Relaxed structures: TaInS2

A uniaxial stress strained TaInS2 along [1-100]. Positive strain is tensile. Indices refer to the conventional cell of the ordered crystal (P-6m2). The atoms and the rest of the lattice relaxed, so that the only stress is the imposed one.

TaInS2 (P-6m2), +0.5% uniaxial strain along [1-100], relaxed in PBEsol (GPAW):
{"group": "Amm2", "cell": {"a": 8.7, "b": 3.27, "c": 5.699}, "sites": [["In", "2a", 0, 0, 0.6672], ["S", "4c", 0.3208, 0, 0.6663], ["Ta", "2b", 0.5, 0, 0.3335]]}

TaInS2 (P-6m2), +0.5% uniaxial strain along [1-100], relaxed in PBE (SIESTA):
{"group": "Amm2", "cell": {"a": 8.966, "b": 3.33, "c": 5.806}, "sites": [["In", "2a", 0, 0, 0.6663], ["S", "4c", 0.3263, 0, 0.6666], ["Ta", "2b", 0.5, 0, 0.3338]]}

TaInS2 (P-6m2), +1% uniaxial strain along [1-100], relaxed in PBEsol (GPAW):
{"group": "Amm2", "cell": {"a": 8.697, "b": 3.266, "c": 5.727}, "sites": [["In", "2a", 0, 0, 0.6677], ["S", "4c", 0.321, 0, 0.666], ["Ta", "2b", 0.5, 0, 0.3337]]}

TaInS2 (P-6m2), +1% uniaxial strain along [1-100], relaxed in PBE (SIESTA):
{"group": "Amm2", "cell": {"a": 8.966, "b": 3.324, "c": 5.835}, "sites": [["In", "2a", 0, 0, 0.667], ["S", "4c", 0.3265, 0, 0.6662], ["Ta", "2b", 0.5, 0, 0.3339]]}

TaInS2 (P-6m2), +1.5% uniaxial strain along [1-100], relaxed in PBEsol (GPAW):
{"group": "Amm2", "cell": {"a": 8.693, "b": 3.262, "c": 5.755}, "sites": [["In", "2a", 0, 0, 0.6681], ["S", "4c", 0.3213, 0, 0.6657], ["Ta", "2b", 0.5, 0, 0.3338]]}

TaInS2 (P-6m2), +1.5% uniaxial strain along [1-100], relaxed in PBE (SIESTA):
{"group": "Amm2", "cell": {"a": 8.968, "b": 3.319, "c": 5.864}, "sites": [["In", "2a", 0, 0, 0.6683], ["S", "4c", 0.3268, 0, 0.6656], ["Ta", "2b", 0.5, 0, 0.3338]]}

TaInS2 (P-6m2), +1.5% uniaxial strain along [1-100], other dimensions held, relaxed in PBEsol (GPAW):
{"group": "Amm2", "cell": {"a": 8.704, "b": 3.274, "c": 5.755}, "sites": [["In", "2a", 0, 0, 0.6678], ["S", "4c", 0.3217, 0, 0.6659], ["Ta", "2b", 0.5, 0, 0.3337]]}

TaInS2 (P-6m2), +1.5% uniaxial strain along [1-100], other dimensions held, relaxed in PBE (SIESTA):
{"group": "Amm2", "cell": {"a": 8.968, "b": 3.336, "c": 5.864}, "sites": [["In", "2a", 0, 0, 0.6679], ["S", "4c", 0.3271, 0, 0.6659], ["Ta", "2b", 0.5, 0, 0.3337]]}
